Hexagonal CaVCo3B from first principles

The starting structure is that of YFeCo3B (P6/mmm), with Fe replaced by V, and Y replaced by Ca.

VASP relaxed the atoms and the lattice in PBE, with PBE PAW potentials (B, Ca_pv, V_pv, Co), a 520 eV cutoff, Gaussian smearing of 0.1 eV and 6×6×4 k-points along the computed cell's own vectors. The spins are collinear and spin–orbit coupling is left out, so no moment has an orbital part. An atom's moment is the part within a sphere round it, so the atoms' moments needn't add up to the cell's.

Computing times, on virtual CPUs of a shared server
Method | k-points | Work | Runs | Total CPU time
PBE (VASP) | 6×6×4 | 1 cell of 12 atoms, relaxed | 7 | 6.3 h
A total includes any relaxation, mostly from another method's geometry, and further runs for band edges, spin states, other properties or references, whose cells and meshes can differ.

The PBE formation energy is against the pure elements, each relaxed by the same method, and has no fitted corrections. In a test on known compounds, such values lay typically 0.05 eV per atom from measured enthalpies, and over 0.18 in one case of ten. It doesn't show whether the crystal is stable against other compounds.

The crystal is hexagonal, P6/mmm (No. 191), with a = 5.174 Å, c = 6.566 Å. These and the sites are of the conventional cell, and the computed one has 12 atoms.

Element | Site | Position | Spin moment in PBE (μB)
B | 2d | 1/3, 2/3, 1/2 | 0.00
Ca | 1a | 0, 0, 0 | 0.00
Ca | 1b | 0, 0, 1/2 | 0.00
V | 2c | 1/3, 2/3, 0 | 0.00
Co | 6i | 0, 1/2, 0.2885 | 0.00

Property | Method and value
Net spin moment of the 12-atom cell | PBE gives 0.00 μB
Formation energy | PBE gives −0.161 eV/atom
Volume | PBE gives 12.69 Å³ per atom

In PBE the state given has no atom with a moment of 0.1 μB or more, and no gap or one of under 0.1 eV. Its spins started with sizes of 2.5 μB on V and 2.5 μB on Co. The crystal was first relaxed from a start with parallel spins, and two other patterns of signs were then tried at that geometry. Both ended with much the same moments as the first. An order that wasn't tried may lie lower. The relaxation kept the symmetry of the atoms and their starting spins. Any distortions of under 0.02 Å were then averaged out.